Tetragonal Nb2Ir2GaBi from first principles

This crystal was built from Nb2Co2GaBi (I-42d) by replacing Co by Ir.

The geometry is from HSE06 (our DFT code, 420 eV cutoff) under symmetry constraints. Values from r2SCAN (our DFT code), the machine-learned potential MACE-MPA-0 and r2SCAN+rVV10 (our DFT code) follow a separate relaxation.

Computing times, on virtual CPUs of a shared AMD EPYC server
Method | k-points | One run
HSE06 (our DFT code) | 4×4×4 | 88 s on 4 CPUs
r2SCAN (our DFT code) | 6×6×6 | 2.1 min on 1 CPU
r2SCAN+rVV10 (our DFT code) | 6×6×6 | 67 s on 6 CPUs
HSE12s (our DFT code) | 3×3×3 | 63 s on 2 CPUs
MACE-MPA-0 | n/a | under 1 s on 1 CPU
PBEsol+DMFT (w2dynamics) | 6×6×6 | not given
One run is the wall time to compute the 12-atom cell from scratch, at fixed geometry with those k-points, plus any analysis of its bands, orbitals and charges, which differs between methods. Semilocal runs correct the energies, forces and stresses of HSE06 (our DFT code) and HSE12s (our DFT code) for a coarse k-mesh, and a single run's time leaves them out. DMFT's k-points and times are for primitive cells, which can have fewer atoms, and one run covers its bands and all the iterations of its loop.

Spin-orbit coupling is left out of the properties listed below, though the crystal holds Bi and Ir.

Property | HSE06 | r2SCAN | MACE-MPA-0 | r2SCAN+rVV10
Band gap (eV) | 1.10 | 0.68 | n/a | 0.68
Formation energy (eV/atom) | −0.568 | −0.483 | −0.263 | −0.461
Volume per atom (Å³) | 19.29 | 19.55 | 20.16 | 19.38
Bulk modulus (GPa) | 185 | 176 | 148 | n/a
Shear modulus (GPa) | 75 | 68 | 57 | n/a
Debye temperature from elasticity (K) | 309 | 296 | 272 | n/a

In HSE06 the gap is direct. Local-orbital LDA in the program SIESTA disagrees on the band gap, giving 0.37 eV. LDA in the program VASP disagrees on the band gap, giving 0.37 eV. Dynamical mean-field theory (PBEsol+DMFT in w2dynamics; U = 3 eV and J = 0.48 eV on Nb d) describes the paramagnet at 600 K. Such results depend on U and J, and a gap is typically 0.6 eV off. The paramagnet is an insulator, whose states are 52% Nb d just below the gap and 78% just above. It has a gap of about 0.5 eV and no large unscreened d moment.

At 0 K, PBEsol in our DFT code finds no imaginary vibration at the zone centre.

The crystal is tetragonal (I-42d). Its primitive cell in POSCAR format:
Nb2Ir2GaBi
1.0
-3.0724 3.0724 6.1299
3.0724 -3.0724 6.1299
3.0724 3.0724 -6.1299
Ir Ga Nb Bi
4 2 4 2
Direct
0.6382 0.625 0.5132
0.375 0.8882 0.0132
0.1118 0.125 0.4868
0.875 0.3618 0.9868
0.75 0.25 0.5
0 0 0
0.9932 0.4932 0.5
0.5068 0.0068 0.5
0.7568 0.7568 0
0.2432 0.2432 0
0.25 0.75 0.5
0.5 0.5 0